Relaxed structures: Ca2HgH6

In Ca2HgH6, every Hg atom was replaced by Zn or Cd. Each began in the structure of Ca2HgH6, and the atoms and the lattice relaxed within its symmetry.

Ca2ZnH6 (I4/mmm), unstable to distortion according to a learned potential, relaxed in PBEsol (GPAW):
{"group": "I4/mmm", "cell": {"a": 3.692, "c": 12.785}, "sites": [["Ca", "4e", 0, 0, 0.1506], ["H", "4c", 0, 0.5, 0], ["H", "4d", 0, 0.5, 0.25], ["H", "4e", 0, 0, 0.369], ["Zn", "2b", 0, 0, 0.5]]}

Ca2CdH6 (I4/mmm), held on the lattice of Ca2HgH6, relaxed in r2SCAN (VASP):
{"group": "I4/mmm", "cell": {"a": 4.03, "c": 12.613}, "sites": [["Ca", "4e", 0, 0, 0.1639], ["Cd", "2b", 0, 0, 0.5], ["H", "4c", 0, 0.5, 0], ["H", "4d", 0, 0.5, 0.25], ["H", "4e", 0, 0, 0.3538]]}

Ca2CdH6 (I4/mmm), held on the lattice of Ca2HgH6, relaxed in PBEsol (GPAW):
{"group": "I4/mmm", "cell": {"a": 3.948, "c": 12.657}, "sites": [["Ca", "4e", 0, 0, 0.1613], ["Cd", "2b", 0, 0, 0.5], ["H", "4c", 0, 0.5, 0], ["H", "4d", 0, 0.5, 0.25], ["H", "4e", 0, 0, 0.3538]]}
